Computed properties of Ti4CrFe2Ni (R3m)

The starting structure is that of Ti2MnCo (Fm-3m), with Mn replaced by equal parts of Cr and Fe and Co replaced by equal parts of Fe and Ni in one ordered arrangement.

Method
The geometry is from PBE (420 eV cutoff) under symmetry constraints. Single-point runs followed with r2SCAN+rVV10. Values from the machine-learned potential PET-OMat-S follow a separate relaxation.

Computing times, on virtual CPUs of a shared Intel Xeon (Granite Rapids) server
Method | k-points | One run
PBE | 11×11×11 | 2.2 min on 4 CPUs
r2SCAN+rVV10 | 11×11×11 | 5.6 min on 1 CPU
PET-OMat-S | n/a | 3 s on 1 CPU
One run is the wall time to compute the 8-atom cell from scratch, at fixed geometry with those k-points, plus any analysis of its bands, orbitals and charges, which differs between methods.

The density of states is a broadened average over interpolated bands, and can be 20% or more from the value at the Fermi level itself. The properties listed below are for a state with no moment on Cr, Fe or Ni.

Structure
data_Ti4CrFe2Ni
_symmetry_space_group_name_H-M 'R3m'
_symmetry_Int_Tables_number 160
_cell_length_a 4.227
_cell_length_b 4.227
_cell_length_c 20.568
_cell_angle_alpha 90
_cell_angle_beta 90
_cell_angle_gamma 120
loop_
_atom_site_label
_atom_site_fract_x
_atom_site_fract_y
_atom_site_fract_z
Ti1 0 0 0.6229
Ti2 0 0 0.8769
Ti3 0 0 0.1269
Ti4 0 0 0.373
Cr1 0 0 0.4991
Fe1 0 0 0.0008
Fe2 0 0 0.2515
Ni1 0 0 0.7489

Properties
Property | PBE | PET-OMat-S | r2SCAN+rVV10
Formation energy (eV/atom) | −0.293 | −0.296 | n/a
Volume per atom (Å³) | 13.26 | 13.20 | n/a
Bulk modulus (GPa) | 177 | 168 | n/a
Density of states at E_F (states/eV per atom) | 0.72 | n/a | 0.55
Shear modulus (GPa) | 72 | 67 | n/a
Debye temperature from elasticity (K) | 471 | 452 | n/a
Highest phonon at Γ (cm⁻¹) | 280 | 282 | n/a

It has no band gap in PBE.

Stability
At 0 K, PBE finds no imaginary vibration at the zone centre.